K3AgAu2Cl6 (C2/m)

K3AgAu2Cl6 was built from KAuCl2 (C2/m) by replacing 33.3% of the Au by Ag in an ordered pattern.

PBEsol: plane-wave DFT (our DFT code), gave the structure
HSE06: hybrid DFT (our DFT code), at the PBEsol geometry
r2SCAN: meta-GGA DFT (our DFT code), relaxed for itself

Computing times, on virtual CPUs of a shared AMD EPYC server
Method | k-points | One run
PBEsol (our DFT code) | 4×4×4 | 80 s on 1 CPU
r2SCAN (our DFT code) | 4×4×4 | 64 s on 1 CPU
DD-PBE0 (VASP) | 2×2×2 | not given
HSE06 (our DFT code) | 2×2×2 | 70 s on 1 CPU
One run is the wall time to compute the 12-atom cell from scratch, at fixed geometry with those k-points, plus any analysis of its bands, orbitals and charges, which differs between methods. One run of DD-PBE0 (VASP) leaves out the run for its permittivity.

The crystal is monoclinic (C2/m). Its primitive cell in extended XYZ format, in Å:
12
Lattice="-2.1923 0 7.4177 4.2354 7.2781 -0.2909 -4.2354 7.2781 0.2909" pbc="T T T"
Cl -1.362 7.278 1.425
Cl -1.318 12.102 1.466
Cl -1.318 2.454 1.466
Cl -0.831 7.278 5.992
Cl -0.874 12.102 5.952
Cl -0.874 2.454 5.952
K 0 0 0
K 0 4.893 0
K 0 9.663 0
Ag -1.096 7.278 3.709
Au -1.096 12.099 3.709
Au -1.096 2.457 3.709

Band gap (eV): PBEsol gives 3.52, HSE06 gives 4.99, r2SCAN gives 3.90
Formation energy (eV/atom): PBEsol gives −1.106, r2SCAN gives −1.284
Volume per atom (Å³): PBEsol gives 37.34, r2SCAN gives 37.27
Bulk modulus (GPa): PBEsol gives 10
Harmonic-mean electron mass (m_e): PBEsol gives 0.665, r2SCAN gives 0.673

In PBEsol the gap is indirect; the valence edge is mainly Cl p and Au d. HLE16 in the program VASP disagrees on the harmonic-mean electron mass, giving 0.992 m_e. The hybrid DD-PBE0 in the program VASP disagrees on the band gap, giving 7.29 eV. The machine-learned potential PET-MAD-S 1.6+D3(BJ) has no result, as it relaxes the crystal to another structure.

At 0 K, PBEsol finds a vibration that is very soft or unstable.